Computed properties of Ga7AlP4Sb4 (R3m)

This crystal was built from Ga7AlP4As4 (R3m; itself made from GaAs by substitution) by replacing As by Sb.

How was it computed?
The geometry is from r2SCAN (VASP, 450 eV cutoff) under symmetry constraints. Values from PBEsol (VASP) and the machine-learned potential SevenNet-l3i5 follow a separate relaxation.

Computing times, on virtual CPUs of a shared Intel Xeon server
Method | k-points | One run
r2SCAN (VASP) | 8×8×8 | 4.4 min on 16 CPUs
PBEsol (VASP) | 8×8×8 | 4.5 min on 8 CPUs
SevenNet-l3i5 | n/a | under 1 s on 1 CPU
One run is the wall time to compute the 16-atom cell from scratch, at fixed geometry with those k-points, plus any analysis of its bands, orbitals and charges, which differs between methods.

The formation energy's elemental references include orthorhombic P.

Where are the atoms?
data_Ga7AlP4Sb4
_symmetry_space_group_name_H-M 'R3m'
_symmetry_Int_Tables_number 160
_cell_length_a 4.104
_cell_length_b 4.104
_cell_length_c 80.624
_cell_angle_alpha 90
_cell_angle_beta 90
_cell_angle_gamma 120
loop_
_atom_site_label
_atom_site_fract_x
_atom_site_fract_y
_atom_site_fract_z
Al1 0 0 0.2462
P1 0 0 0.2169
P2 0 0 0.467
P3 0 0 0.0955
P4 0 0 0.3457
Ga1 0 0 0.0037
Ga2 0 0 0.625
Ga3 0 0 0.8747
Ga4 0 0 0.4962
Ga5 0 0 0.1249
Ga6 0 0 0.7535
Ga7 0 0 0.3749
Sb1 0 0 0.9707
Sb2 0 0 0.5924
Sb3 0 0 0.8419
Sb4 0 0 0.7207

Al has 1 P at 2.36 and 3 Sb at 2.59 Å.

What does the calculation predict?
Method | Formation energy (eV/atom) | Volume per atom (Å³) | Bulk modulus (GPa)
r2SCAN | −0.291 | 24.49 | n/a
PBEsol | −0.182 | 24.28 | n/a
SevenNet-l3i5 | −0.222 | 24.94 | 55

It has no band gap in r2SCAN.

What is known of its stability?
At 0 K, SevenNet-l3i5 finds no imaginary vibration in a supercell of 64 atoms.